Relaxed structures: TiAl3Cu12

A uniaxial stress strained TiAl3Cu12 along [100]. Positive strain is tensile. Indices refer to the conventional cell of the ordered crystal (Fmm2). The atoms and the rest of the lattice relaxed, so that the only stress is the imposed one.

TiAl3Cu12 (Fmm2), -1% uniaxial strain along [100], relaxed in r2SCAN (VASP):
{"group": "Fmm2", "cell": {"a": 8.348, "b": 10.242, "c": 9.079}, "sites": [["Al", "4a", 0, 0, 0.0812], ["Al", "8b", 0.25, 0.25, 0.4237], ["Cu", "8c", 0, 0.1252, 0.3311], ["Cu", "8c", 0, 0.1297, 0.827], ["Cu", "8c", 0, 0.249, 0.0816], ["Cu", "8d", 0.2412, 0, 0.9152], ["Cu", "16e", 0.2457, 0.1255, 0.1711], ["Ti", "4a", 0, 0, 0.5769]]}

TiAl3Cu12 (Fmm2), -1% uniaxial strain along [100], relaxed in PBEsol (VASP):
{"group": "Fmm2", "cell": {"a": 8.322, "b": 10.228, "c": 9.044}, "sites": [["Al", "4a", 0, 0, 0.0813], ["Al", "8b", 0.25, 0.25, 0.4231], ["Cu", "8c", 0, 0.1252, 0.3317], ["Cu", "8c", 0, 0.1291, 0.8272], ["Cu", "8c", 0, 0.2494, 0.0825], ["Cu", "8d", 0.2423, 0, 0.915], ["Cu", "16e", 0.2461, 0.1252, 0.1706], ["Ti", "4a", 0, 0, 0.5775]]}

TiAl3Cu12 (Fmm2), -0.5% uniaxial strain along [100], relaxed in r2SCAN (VASP):
{"group": "Fmm2", "cell": {"a": 8.39, "b": 10.23, "c": 9.066}, "sites": [["Al", "4a", 0, 0, 0.0812], ["Al", "8b", 0.25, 0.25, 0.4237], ["Cu", "8c", 0, 0.1253, 0.3309], ["Cu", "8c", 0, 0.1295, 0.8271], ["Cu", "8c", 0, 0.2489, 0.0815], ["Cu", "8d", 0.2413, 0, 0.9155], ["Cu", "16e", 0.2457, 0.1254, 0.1712], ["Ti", "4a", 0, 0, 0.5768]]}

TiAl3Cu12 (Fmm2), -0.5% uniaxial strain along [100], relaxed in PBEsol (VASP):
{"group": "Fmm2", "cell": {"a": 8.364, "b": 10.215, "c": 9.031}, "sites": [["Al", "4a", 0, 0, 0.0813], ["Al", "8b", 0.25, 0.25, 0.4231], ["Cu", "8c", 0, 0.1253, 0.3315], ["Cu", "8c", 0, 0.1289, 0.8273], ["Cu", "8c", 0, 0.2493, 0.0823], ["Cu", "8d", 0.2424, 0, 0.9153], ["Cu", "16e", 0.2462, 0.1252, 0.1706], ["Ti", "4a", 0, 0, 0.5774]]}

TiAl3Cu12 (Fmm2), +0.5% uniaxial strain along [100], relaxed in r2SCAN (VASP):
{"group": "Fmm2", "cell": {"a": 8.475, "b": 10.209, "c": 9.041}, "sites": [["Al", "4a", 0, 0, 0.0812], ["Al", "8b", 0.25, 0.25, 0.4237], ["Cu", "8c", 0, 0.1255, 0.3304], ["Cu", "8c", 0, 0.1293, 0.8273], ["Cu", "8c", 0, 0.2488, 0.0812], ["Cu", "8d", 0.2413, 0, 0.916], ["Cu", "16e", 0.2459, 0.1253, 0.1712], ["Ti", "4a", 0, 0, 0.5767]]}

TiAl3Cu12 (Fmm2), +0.5% uniaxial strain along [100], relaxed in PBEsol (VASP):
{"group": "Fmm2", "cell": {"a": 8.448, "b": 10.193, "c": 9.005}, "sites": [["Al", "4a", 0, 0, 0.0812], ["Al", "8b", 0.25, 0.25, 0.4231], ["Cu", "8c", 0, 0.1255, 0.331], ["Cu", "8c", 0, 0.1287, 0.8275], ["Cu", "8c", 0, 0.2492, 0.0821], ["Cu", "8d", 0.2424, 0, 0.9158], ["Cu", "16e", 0.2464, 0.1251, 0.1707], ["Ti", "4a", 0, 0, 0.5773]]}

TiAl3Cu12 (Fmm2), +1% uniaxial strain along [100], relaxed in r2SCAN (VASP):
{"group": "Fmm2", "cell": {"a": 8.517, "b": 10.2, "c": 9.028}, "sites": [["Al", "4a", 0, 0, 0.0812], ["Al", "8b", 0.25, 0.25, 0.4237], ["Cu", "8c", 0, 0.1256, 0.3302], ["Cu", "8c", 0, 0.1291, 0.8275], ["Cu", "8c", 0, 0.2488, 0.0811], ["Cu", "8d", 0.2413, 0, 0.9162], ["Cu", "16e", 0.246, 0.1253, 0.1712], ["Ti", "4a", 0, 0, 0.5767]]}

TiAl3Cu12 (Fmm2), +1% uniaxial strain along [100], relaxed in PBEsol (VASP):
{"group": "Fmm2", "cell": {"a": 8.49, "b": 10.183, "c": 8.993}, "sites": [["Al", "4a", 0, 0, 0.0812], ["Al", "8b", 0.25, 0.25, 0.4231], ["Cu", "8c", 0, 0.1256, 0.3308], ["Cu", "8c", 0, 0.1286, 0.8276], ["Cu", "8c", 0, 0.2491, 0.0819], ["Cu", "8d", 0.2424, 0, 0.916], ["Cu", "16e", 0.2465, 0.125, 0.1707], ["Ti", "4a", 0, 0, 0.5772]]}

TiAl3Cu12 (Fmm2), +1% uniaxial strain along [100], other dimensions held, relaxed in r2SCAN (VASP):
{"group": "Fmm2", "cell": {"a": 8.517, "b": 10.219, "c": 9.054}, "sites": [["Al", "4a", 0, 0, 0.0812], ["Al", "8b", 0.25, 0.25, 0.4238], ["Cu", "8c", 0, 0.1255, 0.3302], ["Cu", "8c", 0, 0.1292, 0.8273], ["Cu", "8c", 0, 0.2488, 0.0811], ["Cu", "8d", 0.2412, 0, 0.9162], ["Cu", "16e", 0.246, 0.1253, 0.1713], ["Ti", "4a", 0, 0, 0.5766]]}

TiAl3Cu12 (Fmm2), +1% uniaxial strain along [100], other dimensions held, relaxed in PBEsol (VASP):
{"group": "Fmm2", "cell": {"a": 8.49, "b": 10.204, "c": 9.018}, "sites": [["Al", "4a", 0, 0, 0.0812], ["Al", "8b", 0.25, 0.25, 0.4231], ["Cu", "8c", 0, 0.1256, 0.3309], ["Cu", "8c", 0, 0.1286, 0.8275], ["Cu", "8c", 0, 0.2491, 0.0819], ["Cu", "8d", 0.2424, 0, 0.916], ["Cu", "16e", 0.2465, 0.125, 0.1707], ["Ti", "4a", 0, 0, 0.5771]]}
